Relaxed structures: Sc2InGaO6

One point defect at a time was put into Sc2InGaO6: Sc vacancy (site 1 of 2); In-on-Sc antisite (site 1 of 2); In-on-Ga antisite. The perfect cell has 40 atoms. Its lattice was held, and the atoms relaxed.

A neutral Sc vacancy (site 1 of 2) in Sc2InGaO6 (R3), 40-atom cell, spin-polarized, relaxed in PBEsol:
{"group": "R3", "cell": {"a": 10.528, "c": 14.167}, "sites": [["Ga", "3a", 0, 0, 0.3981], ["Ga", "9b", 0.1615, 0.8272, 0.7301], ["In", "3a", 0, 0, 0.6113], ["In", "9b", 0.1682, 0.3367, 0.9496], ["O", "9b", 0.0162, 0.6777, 0.8259], ["O", "9b", 0.0226, 0.1797, 0.8302], ["O", "9b", 0.0271, 0.3535, 0.3336], ["O", "9b", 0.0293, 0.8543, 0.3312], ["O", "9b", 0.133, 0.4414, 0.8288], ["O", "9b", 0.1495, 0.0049, 0.4944], ["O", "9b", 0.1546, 0.6787, 0.3347], ["O", "9b", 0.1694, 0.1523, 0.9962], ["Sc", "3a", 0, 0, 0.9192], ["Sc", "9b", 0.1628, 0.335, 0.4403], ["Sc", "9b", 0.165, 0.8287, 0.2266]]}

A neutral In-on-Sc antisite (site 1 of 2) in Sc2InGaO6 (R3), 40-atom cell, relaxed in PBEsol:
{"group": "R3", "cell": {"a": 10.528, "c": 14.167}, "sites": [["Ga", "3a", 0, 0, 0.3983], ["Ga", "9b", 0.0022, 0.5009, 0.3987], ["In", "3a", 0, 0, 0.1087], ["In", "3a", 0, 0, 0.6115], ["In", "9b", 0.1663, 0.3337, 0.9454], ["O", "9b", 0.0199, 0.1807, 0.829], ["O", "9b", 0.0202, 0.6818, 0.8288], ["O", "9b", 0.025, 0.8498, 0.3337], ["O", "9b", 0.0257, 0.3499, 0.3342], ["O", "9b", 0.1507, 0.0046, 0.4956], ["O", "9b", 0.1517, 0.6759, 0.3345], ["O", "9b", 0.1555, 0.4728, 0.8292], ["O", "9b", 0.1619, 0.1443, 0.9996], ["Sc", "3a", 0, 0, 0.8939], ["Sc", "9b", 0.1665, 0.3334, 0.4399], ["Sc", "9b", 0.1666, 0.8313, 0.2273]]}

A neutral In-on-Ga antisite in Sc2InGaO6 (R3), 40-atom cell, relaxed in PBEsol:
{"group": "R3", "cell": {"a": 10.528, "c": 14.167}, "sites": [["Ga", "9b", 0.1667, 0.3342, 0.7309], ["In", "3a", 0, 0, 0.3965], ["In", "3a", 0, 0, 0.6139], ["In", "9b", 0.0042, 0.5015, 0.6096], ["O", "9b", 0.0034, 0.1561, 0.5016], ["O", "9b", 0.0214, 0.6821, 0.8274], ["O", "9b", 0.0222, 0.1811, 0.8285], ["O", "9b", 0.0231, 0.3466, 0.3358], ["O", "9b", 0.0249, 0.8356, 0.332], ["O", "9b", 0.1514, 0.6735, 0.3345], ["O", "9b", 0.1579, 0.1397, 0.0001], ["O", "9b", 0.1624, 0.4806, 0.8298], ["Sc", "3a", 0, 0, 0.1063], ["Sc", "3a", 0, 0, 0.8941], ["Sc", "9b", 0.1664, 0.8321, 0.2264], ["Sc", "9b", 0.1684, 0.8295, 0.4397]]}
